Computed properties of Ba5AuZn4 (P4/mmm)

This crystal was derived from Ba5AgZn4 (P4/mmm) by replacing Ag by Au.

How was it computed?
The geometry is from r2SCAN (our DFT code, 500 eV cutoff) under symmetry constraints. Values from the hybrid HSE06 (our DFT code), PBEsol (our DFT code) and the machine-learned potential PET-MAD-S 1.6 follow a separate relaxation.

Computing times, on virtual CPUs of a shared AMD EPYC server
Method | k-points | One run
r2SCAN (our DFT code) | 8×8×2 | 1.8 min on 1 CPU
PBEsol (our DFT code) | 8×8×2 | 46 s on 1 CPU
r2SCAN+SOC (our DFT code) | 8×8×2 | 2.5 min on 4 CPUs
HSE06 (our DFT code) | 8×8×2 | 2.4 min on 8 CPUs
PET-MAD-S 1.6 | n/a | under 1 s on 1 CPU
One run is the wall time to compute the 10-atom cell from scratch, at fixed geometry with those k-points, plus any analysis of its bands, orbitals and charges, which differs between methods.

HSE06 tends to make a metal's bands too wide and its moments too large, so a GGA is often nearer to measurement. The density of states is a broadened average over interpolated bands, and can be 20% or more from the value at the Fermi level itself.

What does the calculation predict?
Property | r2SCAN | HSE06 | PBEsol | PET-MAD-S 1.6
Formation energy (eV/atom) | −0.273 | −0.242 | −0.230 | −0.319
Volume per atom (Å³) | 33.41 | 34.55 | 31.31 | 33.17
Bulk modulus (GPa) | 25 | 22 | 27 | 28
Density of states at E_F (states/eV per atom) | 0.86 | 0.80 | 0.85 | n/a
Shear modulus (GPa) | 14 | 13 | 15 | 16
Debye temperature from elasticity (K) | 160 | 156 | 166 | 171
Highest phonon at Γ (cm⁻¹) | n/a | 97 | 105 | 111

It has no band gap in r2SCAN. It has none in HSE06 either. GAM in the program VASP disagrees on the volume per atom, giving 37.24 Å³.

What is known of its stability?
At 0 K, PBEsol finds no imaginary vibration at the zone centre.

Where are the atoms?
The crystal is tetragonal (P4/mmm). Its primitive cell in fractional coordinates:
a, b, c = 4.032, 4.032, 20.548 Å; α, β, γ = 90°, 90°, 90°
Zn 0.5 0.5 0.1015
Zn 0.5 0.5 0.8985
Zn 0.5 0.5 0.3007
Zn 0.5 0.5 0.6993
Au 0.5 0.5 0.5
Ba 0 0 0
Ba 0 0 0.201
Ba 0 0 0.799
Ba 0 0 0.404
Ba 0 0 0.596